Monoclinic Cd3HgMg4S2Se6 from first principles

Cd3HgMg4S2Se6 was modelled from Cd2Zn2SSe3 (P3m1; itself made from CdSe by substitution) by replacing Zn by Mg, then replacing 25% of the Cd by Hg in an ordered pattern.

The geometry is from HSE06 (VASP, 450 eV cutoff) under symmetry constraints. Values from r2SCAN (VASP) follow a separate relaxation.

Computing times, on virtual CPUs of a shared Intel Xeon server
Method | k-points | One run
HSE06 (VASP) | 3×3×3 | 13 min on 16 CPUs
r2SCAN (VASP) | 6×6×6 | 4 min on 16 CPUs
One run is the wall time to compute the 16-atom cell from scratch, at fixed geometry with those k-points, plus any analysis of its bands, orbitals and charges, which differs between methods. Semilocal runs correct the energies, forces and stresses of HSE06 (VASP) for a coarse k-mesh, and a single run's time leaves them out.

Spin-orbit coupling is left out of the properties listed below, though the crystal holds Hg. The formation energy's elemental references include the S8 molecule. The HSE06 k-mesh is coarse, which can put its gap about 0.1 eV off.

Property | Method and value
Band gap (eV) | HSE06 gives 1.82, r2SCAN gives 1.32
Formation energy (eV/atom) | HSE06 gives −1.033, r2SCAN gives −1.062
Volume per atom (Å³) | HSE06 gives 26.80, r2SCAN gives 26.74

In HSE06 the gap is direct in this ordered cell; the valence edge is mainly Se p; the conduction edge is mainly Se s, Cd s and Hg s. PBEsol in the program VASP disagrees on the band gap, giving 0.82 eV.

At 0 K, the machine-learned potential PET-OMAD-S finds no imaginary vibration in a supercell of 32 atoms. Its HSE06 energy of mixing from Cd2Mg2SSe3 and Hg2Mg2SSe3 in the P3m1 structure is −3 meV/atom.

data_Cd3HgMg4S2Se6
_symmetry_space_group_name_H-M 'Cm'
_symmetry_Int_Tables_number 8
_cell_length_a 28.443
_cell_length_b 4.246
_cell_length_c 7.352
_cell_angle_alpha 90
_cell_angle_beta 104.96
_cell_angle_gamma 90
loop_
_atom_site_label
_atom_site_fract_x
_atom_site_fract_y
_atom_site_fract_z
S1 0.5348 0 0.5348
S2 0.0347 0 0.0346
Mg1 0.7472 0 0.4132
Mg2 0.2473 0 0.9145
Mg3 0.6239 0 0.6239
Mg4 0.1238 0 0.1237
Se1 0.776 0 0.7757
Se2 0.2766 0 0.2767
Se3 0.909 0 0.5743
Se4 0.409 0 0.0773
Se5 0.6535 0 0.3199
Se6 0.1535 0 0.8202
Hg1 0.8732 0 0.873
Cd1 0.3734 0 0.3744
Cd2 0.5062 0 0.1727
Cd3 0.0061 0 0.6728